Relaxed structures: Sr4IrO6

In Sr4IrO6, a fraction x of the Ir atoms was replaced by Ru. Every composition used one cell of 22 atoms with 2 of these sites, and the atoms and the lattice relaxed.

Sr4IrO6 (R-3c), spin-polarized, relaxed in r2SCAN (VASP):
{"group": "R-3c", "cell": {"a": 9.774, "c": 11.881}, "sites": [["Ir", "6b", 0, 0, 0], ["O", "36f", 0.0269, 0.1852, 0.4005], ["Sr", "6a", 0, 0, 0.25], ["Sr", "18e", 0, 0.366, 0.25]]}

Sr4IrO6 (R-3c), spin-polarized, relaxed in PBEsol (Quantum ESPRESSO):
{"group": "R-3c", "cell": {"a": 9.673, "c": 11.78}, "sites": [["Ir", "6b", 0, 0, 0], ["O", "36f", 0.0264, 0.1852, 0.4004], ["Sr", "6a", 0, 0, 0.25], ["Sr", "18e", 0, 0.3657, 0.25]]}

Sr8RuIrO12 (R-3), spin-polarized, relaxed in PBEsol (Quantum ESPRESSO):
{"group": "R-3", "cell": {"a": 9.663, "c": 11.796}, "sites": [["Ir", "3b", 0, 0, 0.5], ["O", "18f", 0.0237, 0.1861, 0.3991], ["O", "18f", 0.0281, 0.8458, 0.902], ["Ru", "3a", 0, 0, 0], ["Sr", "6c", 0, 0, 0.2516], ["Sr", "18f", 0.0035, 0.368, 0.2503]]}

Sr4RuO6 (R-3c), spin-polarized, relaxed in PBEsol (Quantum ESPRESSO):
{"group": "R-3c", "cell": {"a": 9.682, "c": 11.728}, "sites": [["O", "36f", 0.0262, 0.184, 0.4012], ["Ru", "6b", 0, 0, 0], ["Sr", "6a", 0, 0, 0.25], ["Sr", "18e", 0, 0.3649, 0.25]]}
